Hexagonal Ti4In3 from first principles

The starting structure is a calculated one from the Open Quantum Materials Database.

Method
Structure relaxed by r2SCAN in our DFT code. Also run on that structure: the hybrid HSE06 (our DFT code). Relaxed separately: PBEsol (our DFT code) and the machine-learned potential PET-OMat-S.

Computing times, on virtual CPUs of a shared AMD EPYC server
Method | k-points | One run
r2SCAN (our DFT code) | 5×5×6 | 53 s on 1 CPU
r2SCAN (VASP) | 5×5×6 | not given
PBEsol (our DFT code) | 5×5×6 | 34 s on 1 CPU
r2SCAN+D3(BJ)-ATM (our DFT code) | 5×5×6 | 44 s on 2 CPUs
HSE06 (our DFT code) | 5×5×6 | 53 s on 8 CPUs
PET-OMat-S | n/a | under 1 s on 1 CPU
One run is the wall time to compute the 14-atom cell from scratch, at fixed geometry with those k-points, plus any analysis of its bands, orbitals and charges, which differs between methods.

HSE06 tends to make a metal's bands too wide and its moments too large, so a GGA is often nearer to measurement. The density of states is a broadened average over interpolated bands, and can be 20% or more from the value at the Fermi level itself.

Structure
The crystal is hexagonal (P63/m). Its primitive cell in POSCAR format:
Ti4In3
1.0
8.0093 0 0
-4.0046 6.9362 0
0 0 4.7829
Ti In
8 6
Direct
0.3333 0.6667 0.75
0.6667 0.3333 0.25
0.777 0.9758 0.75
0.223 0.0242 0.25
0.9758 0.1988 0.25
0.0242 0.8012 0.75
0.1988 0.223 0.75
0.8012 0.777 0.25
0.6259 0.5431 0.75
0.3741 0.4569 0.25
0.5431 0.9172 0.25
0.4569 0.0828 0.75
0.9172 0.3741 0.75
0.0828 0.6259 0.25

Properties
Property | r2SCAN | HSE06 | PBEsol | PET-OMat-S
Formation energy (eV/atom) | −0.150 | n/a | −0.128 | −0.077
Volume per atom (Å³) | 18.98 | n/a | 18.49 | 19.35
Bulk modulus (GPa) | n/a | n/a | 106 | 90
Density of states within 0.4 eV of E_F (states/eV per atom) | 0.94 | 0.60 | 1.05 | n/a
Shear modulus (GPa) | n/a | n/a | 31 | 29
Debye temperature from elasticity (K) | n/a | n/a | 270 | 261
Highest phonon at Γ (cm⁻¹) | n/a | n/a | 253 | 221

It has no band gap in r2SCAN, and the states at the Fermi level are mainly Ti d. It has none in HSE06 either.

Stability
At 0 K, PBEsol finds no imaginary vibration at the zone centre.